Relaxed structures: ScAl2N3

A uniaxial stress strained ScAl2N3 along [100]. Positive strain is tensile. Indices refer to the conventional cell of the ordered crystal (I-4m2). The atoms and the rest of the lattice relaxed, so that the only stress is the imposed one.

ScAl2N3 (I-4m2), relaxed in GAM (VASP):
{"group": "I-4m2", "cell": {"a": 3.223, "c": 13.774}, "sites": [["Al", "4e", 0, 0, 0.1732], ["N", "2c", 0, 0.5, 0.25], ["N", "4f", 0, 0.5, 0.5961], ["Sc", "2b", 0, 0, 0.5]]}

ScAl2N3 (I-4m2), -0.75% uniaxial strain along [100], relaxed in r2SCAN (VASP):
{"group": "Imm2", "cell": {"a": 3.178, "b": 3.199, "c": 13.764}, "sites": [["Al", "2b", 0, 0.5, 0.1732], ["Al", "2b", 0, 0.5, 0.8266], ["N", "2a", 0, 0, 0.0965], ["N", "2a", 0, 0, 0.4038], ["N", "2a", 0, 0, 0.7501], ["Sc", "2b", 0, 0.5, 0.4998]]}

ScAl2N3 (I-4m2), -0.75% uniaxial strain along [100], relaxed in PBEsol (VASP):
{"group": "Imm2", "cell": {"a": 3.176, "b": 3.197, "c": 13.746}, "sites": [["Al", "2a", 0, 0, 0.1727], ["Al", "2a", 0, 0, 0.8271], ["N", "2b", 0, 0.5, 0.0955], ["N", "2b", 0, 0.5, 0.4048], ["N", "2b", 0, 0.5, 0.7501], ["Sc", "2a", 0, 0, 0.4998]]}

ScAl2N3 (I-4m2), -0.75% uniaxial strain along [100], relaxed in GAM (VASP):
{"group": "Imm2", "cell": {"a": 3.199, "b": 3.22, "c": 13.835}, "sites": [["Al", "2b", 0, 0.5, 0.1731], ["Al", "2b", 0, 0.5, 0.8268], ["N", "2a", 0, 0, 0.0962], ["N", "2a", 0, 0, 0.4041], ["N", "2a", 0, 0, 0.7501], ["Sc", "2b", 0, 0.5, 0.4998]]}

ScAl2N3 (I-4m2), -1.5% uniaxial strain along [100], relaxed in r2SCAN (VASP):
{"group": "Imm2", "cell": {"a": 3.154, "b": 3.196, "c": 13.828}, "sites": [["Al", "2a", 0, 0, 0.173], ["Al", "2a", 0, 0, 0.8266], ["N", "2b", 0, 0.5, 0.0965], ["N", "2b", 0, 0.5, 0.404], ["N", "2b", 0, 0.5, 0.7503], ["Sc", "2a", 0, 0, 0.4996]]}

ScAl2N3 (I-4m2), -1.5% uniaxial strain along [100], relaxed in PBEsol (VASP):
{"group": "Imm2", "cell": {"a": 3.152, "b": 3.194, "c": 13.813}, "sites": [["Al", "2b", 0, 0.5, 0.1725], ["Al", "2b", 0, 0.5, 0.827], ["N", "2a", 0, 0, 0.0955], ["N", "2a", 0, 0, 0.4051], ["N", "2a", 0, 0, 0.7503], ["Sc", "2b", 0, 0.5, 0.4996]]}

ScAl2N3 (I-4m2), -1.5% uniaxial strain along [100], relaxed in GAM (VASP):
{"group": "Imm2", "cell": {"a": 3.174, "b": 3.217, "c": 13.895}, "sites": [["Al", "2a", 0, 0, 0.1729], ["Al", "2a", 0, 0, 0.8268], ["N", "2b", 0, 0.5, 0.0962], ["N", "2b", 0, 0.5, 0.4042], ["N", "2b", 0, 0.5, 0.7502], ["Sc", "2a", 0, 0, 0.4996]]}

ScAl2N3 (I-4m2), -2.25% uniaxial strain along [100], relaxed in r2SCAN (VASP):
{"group": "Imm2", "cell": {"a": 3.13, "b": 3.193, "c": 13.891}, "sites": [["Al", "2b", 0, 0.5, 0.1729], ["Al", "2b", 0, 0.5, 0.8265], ["N", "2a", 0, 0, 0.0966], ["N", "2a", 0, 0, 0.4043], ["N", "2a", 0, 0, 0.7504], ["Sc", "2b", 0, 0.5, 0.4994]]}

ScAl2N3 (I-4m2), -2.25% uniaxial strain along [100], relaxed in PBEsol (VASP):
{"group": "Imm2", "cell": {"a": 3.128, "b": 3.191, "c": 13.878}, "sites": [["Al", "2a", 0, 0, 0.1723], ["Al", "2a", 0, 0, 0.8269], ["N", "2b", 0, 0.5, 0.0956], ["N", "2b", 0, 0.5, 0.4053], ["N", "2b", 0, 0.5, 0.7504], ["Sc", "2a", 0, 0, 0.4994]]}

ScAl2N3 (I-4m2), -2.25% uniaxial strain along [100], relaxed in GAM (VASP):
{"group": "Imm2", "cell": {"a": 3.15, "b": 3.214, "c": 13.954}, "sites": [["Al", "2a", 0, 0, 0.1728], ["Al", "2a", 0, 0, 0.8267], ["N", "2b", 0, 0.5, 0.0963], ["N", "2b", 0, 0.5, 0.4044], ["N", "2b", 0, 0.5, 0.7503], ["Sc", "2a", 0, 0, 0.4995]]}

ScAl2N3 (I-4m2), -2.25% uniaxial strain along [100], other dimensions held, relaxed in r2SCAN (VASP):
{"group": "Imm2", "cell": {"a": 3.13, "b": 3.202, "c": 13.697}, "sites": [["Al", "2a", 0, 0, 0.1729], ["Al", "2a", 0, 0, 0.8263], ["N", "2b", 0, 0.5, 0.0969], ["N", "2b", 0, 0.5, 0.4041], ["N", "2b", 0, 0.5, 0.7505], ["Sc", "2a", 0, 0, 0.4993]]}

ScAl2N3 (I-4m2), -2.25% uniaxial strain along [100], other dimensions held, relaxed in PBEsol (VASP):
{"group": "Imm2", "cell": {"a": 3.128, "b": 3.2, "c": 13.675}, "sites": [["Al", "2a", 0, 0, 0.1724], ["Al", "2a", 0, 0, 0.8267], ["N", "2b", 0, 0.5, 0.096], ["N", "2b", 0, 0.5, 0.4051], ["N", "2b", 0, 0.5, 0.7505], ["Sc", "2a", 0, 0, 0.4993]]}

ScAl2N3 (I-4m2), -2.25% uniaxial strain along [100], other dimensions held, relaxed in GAM (VASP):
{"group": "Imm2", "cell": {"a": 3.15, "b": 3.223, "c": 13.774}, "sites": [["Al", "2a", 0, 0, 0.1729], ["Al", "2a", 0, 0, 0.8265], ["N", "2b", 0, 0.5, 0.0966], ["N", "2b", 0, 0.5, 0.4043], ["N", "2b", 0, 0.5, 0.7504], ["Sc", "2a", 0, 0, 0.4993]]}
